Relaxed structures: Ti2WMoAl12

One point defect at a time was put into Ti2WMoAl12: Al vacancy (next to 8 Al and 4 Ti); Ti vacancy; Mo-on-Ti antisite. The perfect cell has 32 atoms. Its lattice was held, and the atoms relaxed.

A neutral Al vacancy (next to 8 Al and 4 Ti) in Ti2WMoAl12 (I4/mmm), 32-atom cell, relaxed in PBEsol (VASP):
{"group": "Amm2", "cell": {"a": 7.58, "b": 7.58, "c": 16.808}, "sites": [["Al", "2a", 0, 0, 0.25], ["Al", "2b", 0.5, 0, 0.25], ["Al", "2b", 0.5, 0, 0.75], ["Al", "4c", 0.2473, 0, 0.6273], ["Al", "4c", 0.2474, 0, 0.8727], ["Al", "4c", 0.2494, 0, 0.1251], ["Al", "4c", 0.2494, 0, 0.3749], ["Al", "4d", 0, 0.2471, 0.6276], ["Al", "4d", 0, 0.2471, 0.8724], ["Al", "4e", 0.5, 0.2495, 0.625], ["Al", "4e", 0.5, 0.2496, 0.875], ["Al", "8f", 0.2493, 0.25, 0.5], ["Mo", "2a", 0, 0, 0.9993], ["Mo", "2b", 0.5, 0, 0.5004], ["Ti", "8f", 0.2524, 0.2472, 0.25], ["W", "2a", 0, 0, 0.5006], ["W", "2b", 0.5, 0, 0.9994]]}

A neutral Ti vacancy in Ti2WMoAl12 (I4/mmm), 32-atom cell, relaxed in PBEsol (VASP):
{"group": "C222", "cell": {"a": 7.58, "b": 16.808, "c": 7.58}, "sites": [["Al", "4g", 0, 0.2497, 0], ["Al", "4h", 0, 0.2485, 0.5], ["Al", "8l", 0, 0.3761, 0.2488], ["Al", "8l", 0.0001, 0.1262, 0.7526], ["Al", "8l", 0.2384, 0, 0.2617], ["Al", "8l", 0.2469, 0.3735, 0.5], ["Al", "8l", 0.2491, 0.3761, 0], ["Mo", "4k", 0.25, 0.25, 0.7529], ["Ti", "2a", 0, 0, 0], ["Ti", "2b", 0, 0.5, 0], ["Ti", "2c", 0, 0.5, 0.5], ["W", "4k", 0.25, 0.25, 0.2474]]}

A neutral Mo-on-Ti antisite in Ti2WMoAl12 (I4/mmm), 32-atom cell, relaxed in PBEsol (VASP):
{"group": "C222", "cell": {"a": 7.58, "b": 16.808, "c": 7.58}, "sites": [["Al", "4g", 0, 0.2518, 0], ["Al", "4h", 0, 0.2503, 0.5], ["Al", "8l", 0, 0.376, 0.7494], ["Al", "8l", 0, 0.1253, 0.7502], ["Al", "8l", 0.2494, 0.1246, 0.9999], ["Al", "8l", 0.2495, 0, 0.2502], ["Al", "8l", 0.2498, 0.3753, 0.4999], ["Mo", "2d", 0, 0, 0.5], ["Mo", "4k", 0.25, 0.25, 0.7444], ["Ti", "2a", 0, 0, 0], ["Ti", "2b", 0, 0.5, 0], ["Ti", "2c", 0, 0.5, 0.5], ["W", "4k", 0.25, 0.25, 0.2539]]}
